Relaxed structures: CBrN

Hydrostatic pressure was applied to CBrN. The atoms and the lattice relaxed at each pressure.

CBrN (P4/nmm), unstable to distortion according to a learned potential, relaxed in HSE06+D3 (VASP):
{"group": "P4/nmm", "origin": 2, "cell": {"a": 5.099, "c": 5.759}, "sites": [["Br", "2c", 0.25, 0.25, 0.8543], ["C", "2c", 0.25, 0.25, 0.546], ["N", "2c", 0.25, 0.25, 0.3451]]}

CBrN (P4/nmm), unstable to distortion according to a learned potential, relaxed in rVV10 (VASP):
{"group": "P4/nmm", "origin": 2, "cell": {"a": 4.797, "c": 5.739}, "sites": [["Br", "2c", 0.25, 0.25, 0.8581], ["C", "2c", 0.25, 0.25, 0.5436], ["N", "2c", 0.25, 0.25, 0.3396]]}

CBrN (P4/nmm), unstable to distortion according to a learned potential, relaxed in r2SCAN+D3(BJ) (our DFT code):
{"group": "P4/nmm", "origin": 2, "cell": {"a": 4.846, "c": 5.776}, "sites": [["Br", "2c", 0.25, 0.25, 0.8533], ["C", "2c", 0.25, 0.25, 0.5457], ["N", "2c", 0.25, 0.25, 0.3451]]}

CBrN (P4/nmm), unstable to distortion according to a learned potential, relaxed in PBEsol+D3(BJ) (Quantum ESPRESSO):
{"group": "P4/nmm", "origin": 2, "cell": {"a": 4.762, "c": 5.616}, "sites": [["Br", "2c", 0.25, 0.25, 0.8626], ["C", "2c", 0.25, 0.25, 0.5446], ["N", "2c", 0.25, 0.25, 0.3363]]}

CBrN (P4/nmm), unstable to distortion according to a learned potential, relaxed in vdW-DF3-opt1 (Quantum ESPRESSO):
{"group": "P4/nmm", "origin": 2, "cell": {"a": 4.742, "c": 5.687}, "sites": [["Br", "2c", 0.25, 0.25, 0.859], ["C", "2c", 0.25, 0.25, 0.5435], ["N", "2c", 0.25, 0.25, 0.3375]]}

CBrN (P4/nmm), unstable to distortion according to a learned potential, relaxed in LDA (CP2K):
{"group": "P4/nmm", "origin": 2, "cell": {"a": 4.685, "c": 5.612}, "sites": [["Br", "2c", 0.25, 0.25, 0.8624], ["C", "2c", 0.25, 0.25, 0.5451], ["N", "2c", 0.25, 0.25, 0.3373]]}

CBrN (P4/nmm), at 0.5 GPa, relaxed in HSE06+D3 (VASP):
{"group": "P4/nmm", "origin": 2, "cell": {"a": 4.908, "c": 5.737}, "sites": [["Br", "2c", 0.25, 0.25, 0.8563], ["C", "2c", 0.25, 0.25, 0.5472], ["N", "2c", 0.25, 0.25, 0.3456]]}

CBrN (P4/nmm), at 0.5 GPa, relaxed in rVV10 (VASP):
{"group": "P4/nmm", "origin": 2, "cell": {"a": 4.692, "c": 5.727}, "sites": [["Br", "2c", 0.25, 0.25, 0.858], ["C", "2c", 0.25, 0.25, 0.5432], ["N", "2c", 0.25, 0.25, 0.3388]]}

CBrN (P4/nmm), at 0.5 GPa, relaxed in r2SCAN+D3(BJ) (our DFT code):
{"group": "P4/nmm", "origin": 2, "cell": {"a": 4.716, "c": 5.757}, "sites": [["Br", "2c", 0.25, 0.25, 0.8538], ["C", "2c", 0.25, 0.25, 0.5455], ["N", "2c", 0.25, 0.25, 0.3443]]}

CBrN (P4/nmm), at 0.5 GPa, relaxed in PBEsol+D3(BJ) (Quantum ESPRESSO):
{"group": "P4/nmm", "origin": 2, "cell": {"a": 4.632, "c": 5.606}, "sites": [["Br", "2c", 0.25, 0.25, 0.8622], ["C", "2c", 0.25, 0.25, 0.5441], ["N", "2c", 0.25, 0.25, 0.3354]]}

CBrN (P4/nmm), at 0.5 GPa, relaxed in vdW-DF3-opt1 (Quantum ESPRESSO):
{"group": "P4/nmm", "origin": 2, "cell": {"a": 4.636, "c": 5.674}, "sites": [["Br", "2c", 0.25, 0.25, 0.8592], ["C", "2c", 0.25, 0.25, 0.5433], ["N", "2c", 0.25, 0.25, 0.3369]]}

CBrN (P4/nmm), at 0.5 GPa, relaxed in LDA (CP2K):
{"group": "P4/nmm", "origin": 2, "cell": {"a": 4.582, "c": 5.602}, "sites": [["Br", "2c", 0.25, 0.25, 0.8619], ["C", "2c", 0.25, 0.25, 0.5444], ["N", "2c", 0.25, 0.25, 0.3362]]}

CBrN (P4/nmm), at 1 GPa, relaxed in HSE06+D3 (VASP):
{"group": "P4/nmm", "origin": 2, "cell": {"a": 4.783, "c": 5.719}, "sites": [["Br", "2c", 0.25, 0.25, 0.857], ["C", "2c", 0.25, 0.25, 0.5472], ["N", "2c", 0.25, 0.25, 0.3449]]}

CBrN (P4/nmm), at 1 GPa, relaxed in rVV10 (VASP):
{"group": "P4/nmm", "origin": 2, "cell": {"a": 4.614, "c": 5.715}, "sites": [["Br", "2c", 0.25, 0.25, 0.858], ["C", "2c", 0.25, 0.25, 0.5429], ["N", "2c", 0.25, 0.25, 0.3381]]}

CBrN (P4/nmm), at 1 GPa, relaxed in r2SCAN+D3(BJ) (our DFT code):
{"group": "P4/nmm", "origin": 2, "cell": {"a": 4.627, "c": 5.742}, "sites": [["Br", "2c", 0.25, 0.25, 0.8542], ["C", "2c", 0.25, 0.25, 0.5454], ["N", "2c", 0.25, 0.25, 0.3437]]}

CBrN (P4/nmm), at 1 GPa, relaxed in PBEsol+D3(BJ) (Quantum ESPRESSO):
{"group": "P4/nmm", "origin": 2, "cell": {"a": 4.543, "c": 5.597}, "sites": [["Br", "2c", 0.25, 0.25, 0.8621], ["C", "2c", 0.25, 0.25, 0.5438], ["N", "2c", 0.25, 0.25, 0.3347]]}

CBrN (P4/nmm), at 1 GPa, relaxed in vdW-DF3-opt1 (Quantum ESPRESSO):
{"group": "P4/nmm", "origin": 2, "cell": {"a": 4.558, "c": 5.662}, "sites": [["Br", "2c", 0.25, 0.25, 0.8592], ["C", "2c", 0.25, 0.25, 0.543], ["N", "2c", 0.25, 0.25, 0.3361]]}

CBrN (P4/nmm), at 1 GPa, relaxed in LDA (CP2K):
{"group": "P4/nmm", "origin": 2, "cell": {"a": 4.507, "c": 5.595}, "sites": [["Br", "2c", 0.25, 0.25, 0.8618], ["C", "2c", 0.25, 0.25, 0.5442], ["N", "2c", 0.25, 0.25, 0.3357]]}

CBrN (P4/nmm), at 1.5 GPa, relaxed in HSE06+D3 (VASP):
{"group": "P4/nmm", "origin": 2, "cell": {"a": 4.688, "c": 5.704}, "sites": [["Br", "2c", 0.25, 0.25, 0.8574], ["C", "2c", 0.25, 0.25, 0.547], ["N", "2c", 0.25, 0.25, 0.3442]]}

CBrN (P4/nmm), at 1.5 GPa, relaxed in rVV10 (VASP):
{"group": "P4/nmm", "origin": 2, "cell": {"a": 4.552, "c": 5.705}, "sites": [["Br", "2c", 0.25, 0.25, 0.8579], ["C", "2c", 0.25, 0.25, 0.5425], ["N", "2c", 0.25, 0.25, 0.3374]]}

CBrN (P4/nmm), at 1.5 GPa, relaxed in r2SCAN+D3(BJ) (our DFT code):
{"group": "P4/nmm", "origin": 2, "cell": {"a": 4.557, "c": 5.727}, "sites": [["Br", "2c", 0.25, 0.25, 0.8545], ["C", "2c", 0.25, 0.25, 0.5451], ["N", "2c", 0.25, 0.25, 0.343]]}

CBrN (P4/nmm), at 1.5 GPa, relaxed in PBEsol+D3(BJ) (Quantum ESPRESSO):
{"group": "P4/nmm", "origin": 2, "cell": {"a": 4.473, "c": 5.588}, "sites": [["Br", "2c", 0.25, 0.25, 0.862], ["C", "2c", 0.25, 0.25, 0.5435], ["N", "2c", 0.25, 0.25, 0.3342]]}

CBrN (P4/nmm), at 1.5 GPa, relaxed in vdW-DF3-opt1 (Quantum ESPRESSO):
{"group": "P4/nmm", "origin": 2, "cell": {"a": 4.495, "c": 5.651}, "sites": [["Br", "2c", 0.25, 0.25, 0.8593], ["C", "2c", 0.25, 0.25, 0.5427], ["N", "2c", 0.25, 0.25, 0.3355]]}

CBrN (P4/nmm), at 1.5 GPa, relaxed in LDA (CP2K):
{"group": "P4/nmm", "origin": 2, "cell": {"a": 4.446, "c": 5.585}, "sites": [["Br", "2c", 0.25, 0.25, 0.8617], ["C", "2c", 0.25, 0.25, 0.5437], ["N", "2c", 0.25, 0.25, 0.3349]]}
